La2Pd4As3P (Amm2)

This crystal was built from LaPd2As2 (I4/mmm) by replacing 25% of the As by P in an ordered pattern.

We optimised the atoms and lattice with plane-wave r2SCAN in our DFT code, keeping the symmetry. For comparison we relaxed it with LDA (Quantum ESPRESSO) and the machine-learned potential SevenNet-0.

Computing times, on virtual CPUs of a shared Intel Xeon (Granite Rapids) server
Method | k-points | One run
r2SCAN (our DFT code) | 6×6×5 | 3.8 min on 1 CPU
r2SCAN (VASP) | 6×6×5 | not given
LDA (Quantum ESPRESSO) | 6×6×5 | not given
LAK (VASP) | 6×6×5 | not given
SevenNet-0 | n/a | under 1 s on 1 CPU
One run is the wall time to compute the 10-atom cell from scratch, at fixed geometry with those k-points, plus any analysis of its bands, orbitals and charges, which differs between methods.

The density of states is a broadened average over interpolated bands, and can be 20% or more from the value at the Fermi level itself. The formation energy's elemental references include orthorhombic P.

The crystal is orthorhombic, Amm2 (No. 38), with a = 6.109 Å, b = 6.088 Å, c = 10.281 Å. Its sites are P 2a (0, 0, 0.6225); As 2b (1/2, 0, 0.1252), 2b (1/2, 0, 0.8803), 2a (0, 0, 0.3895); Pd 8f (0.239, 0.258, 0.2452); La 2a (0, 0, 0.0009), 2b (1/2, 0, 0.5009).

Property | r2SCAN | LDA | SevenNet-0
Formation energy (eV/atom) | −1.025 | −0.968 | −0.948
Volume per atom (Å³) | 19.12 | 18.22 | 19.50
Density of states within 0.4 eV of E_F (states/eV per atom) | 0.31 | 0.33 | n/a

It has no band gap in r2SCAN.

At 0 K, SevenNet-0 finds it unstable, with imaginary vibration at the zone centre (down to 30i cm⁻¹).